Relaxed structures: CaMg2PAs

In CaMg2PAs, a fraction x of the P atoms was replaced by Sb. Every composition used one cell of 15 atoms with 3 of these sites, and the atoms and the lattice relaxed.

CaMg2PAs (P3m1), relaxed in HSE06 (VASP):
{"group": "P3m1", "cell": {"a": 4.288, "c": 7.032}, "sites": [["As", "1b", "1/3", "2/3", 0.2548], ["Ca", "1a", 0, 0, 0.0006], ["Mg", "1b", "1/3", "2/3", 0.6434], ["Mg", "1c", "2/3", "1/3", 0.3755], ["P", "1c", "2/3", "1/3", 0.75]]}

CaMg2PAs (P3m1), relaxed in PBEsol (Quantum ESPRESSO):
{"group": "P3m1", "cell": {"a": 4.275, "c": 6.952}, "sites": [["As", "1b", "1/3", "2/3", 0.7498], ["Ca", "1a", 0, 0, 0.9997], ["Mg", "1b", "1/3", "2/3", 0.355], ["Mg", "1c", "2/3", "1/3", 0.6254], ["P", "1c", "2/3", "1/3", 0.2458]]}

CaMg2PAs (P3m1), relaxed in r2SCANh (VASP):
{"group": "P3m1", "cell": {"a": 4.281, "c": 7.032}, "sites": [["As", "1c", "2/3", "1/3", 0.7445], ["Ca", "1a", 0, 0, 0.9991], ["Mg", "1b", "1/3", "2/3", 0.6246], ["Mg", "1c", "2/3", "1/3", 0.3569], ["P", "1b", "1/3", "2/3", 0.2506]]}

Ca3Mg6SbP2As3 (P31m), relaxed in PBEsol (Quantum ESPRESSO):
{"group": "P31m", "cell": {"a": 7.53, "c": 7.059}, "sites": [["As", "3c", 0, 0.6651, 0.7478], ["Ca", "3c", 0, 0.3464, 0.9941], ["Mg", "1a", 0, 0, 0.6396], ["Mg", "2b", "1/3", "2/3", 0.626], ["Mg", "3c", 0, 0.6488, 0.3606], ["P", "2b", "1/3", "2/3", 0.2469], ["Sb", "1a", 0, 0, 0.2343]]}

Ca3Mg6SbP2As3 (P31m), relaxed in r2SCAN (VASP):
{"group": "P31m", "cell": {"a": 7.553, "c": 7.151}, "sites": [["As", "3c", 0, 0.6647, 0.7429], ["Ca", "3c", 0, 0.3459, 0.9936], ["Mg", "1a", 0, 0, 0.6386], ["Mg", "2b", "1/3", "2/3", 0.6252], ["Mg", "3c", 0, 0.6483, 0.362], ["P", "2b", "1/3", "2/3", 0.2519], ["Sb", "1a", 0, 0, 0.2387]]}

Ca3Mg6SbP2As3 (P31m), relaxed in r2SCANh (VASP):
{"group": "P31m", "cell": {"a": 7.543, "c": 7.145}, "sites": [["As", "3c", 0, 0.6646, 0.7426], ["Ca", "3c", 0, 0.3458, 0.9936], ["Mg", "1a", 0, 0, 0.6387], ["Mg", "2b", "1/3", "2/3", 0.6251], ["Mg", "3c", 0, 0.6485, 0.3621], ["P", "2b", "1/3", "2/3", 0.2521], ["Sb", "1a", 0, 0, 0.2393]]}

Ca3Mg6Sb2PAs3 (P31m), relaxed in PBEsol (Quantum ESPRESSO):
{"group": "P31m", "cell": {"a": 7.656, "c": 7.154}, "sites": [["As", "3c", 0, 0.331, 0.2532], ["Ca", "3c", 0, 0.6825, 0.0113], ["Mg", "1a", 0, 0, 0.373], ["Mg", "2b", "1/3", "2/3", 0.3609], ["Mg", "3c", 0, 0.3155, 0.6334], ["P", "1a", 0, 0, 0.7521], ["Sb", "2b", "1/3", "2/3", 0.7661]]}

Ca3Mg6Sb2PAs3 (P31m), relaxed in r2SCAN (VASP):
{"group": "P31m", "cell": {"a": 7.683, "c": 7.253}, "sites": [["As", "3c", 0, 0.6694, 0.7418], ["Ca", "3c", 0, 0.3186, 0.9883], ["Mg", "1a", 0, 0, 0.6263], ["Mg", "2b", "1/3", "2/3", 0.638], ["Mg", "3c", 0, 0.6851, 0.3679], ["P", "1a", 0, 0, 0.2533], ["Sb", "2b", "1/3", "2/3", 0.2386]]}

Ca3Mg6Sb2PAs3 (P31m), relaxed in r2SCANh (VASP):
{"group": "P31m", "cell": {"a": 7.671, "c": 7.246}, "sites": [["As", "3c", 0, 0.6694, 0.2585], ["Ca", "3c", 0, 0.3188, 0.0117], ["Mg", "1a", 0, 0, 0.3739], ["Mg", "2b", "1/3", "2/3", 0.362], ["Mg", "3c", 0, 0.6849, 0.6321], ["P", "1a", 0, 0, 0.7465], ["Sb", "2b", "1/3", "2/3", 0.7609]]}

CaMg2SbAs (P3m1), relaxed in HSE06 (VASP):
{"group": "P3m1", "cell": {"a": 4.506, "c": 7.35}, "sites": [["As", "1c", "2/3", "1/3", 0.2576], ["Ca", "1a", 0, 0, 0.0179], ["Mg", "1b", "1/3", "2/3", 0.3628], ["Mg", "1c", "2/3", "1/3", 0.6251], ["Sb", "1b", "1/3", "2/3", 0.7608]]}

CaMg2SbAs (P3m1), relaxed in r2SCANh (VASP):
{"group": "P3m1", "cell": {"a": 4.498, "c": 7.35}, "sites": [["As", "1c", "2/3", "1/3", 0.7417], ["Ca", "1a", 0, 0, 0.9821], ["Mg", "1b", "1/3", "2/3", 0.637], ["Mg", "1c", "2/3", "1/3", 0.3752], ["Sb", "1b", "1/3", "2/3", 0.2397]]}
